Relaxed structures: MoTe2

In a sheet of MoTe2, every Mo atom was replaced by V, W or Re. Each began in the structure of MoTe2, and the atoms and the in-plane lattice relaxed within its symmetry.

A sheet of ReTe2, unstable to distortion according to a learned potential, relaxed in PBEsol (GPAW):
3
Lattice="3.6431 0 0 -1.8215 3.155 0 0 0 16.5784" pbc="T T F"
Te 1.822 1.052 6.644
Re 0 2.103 8.289
Te 1.822 1.052 9.934
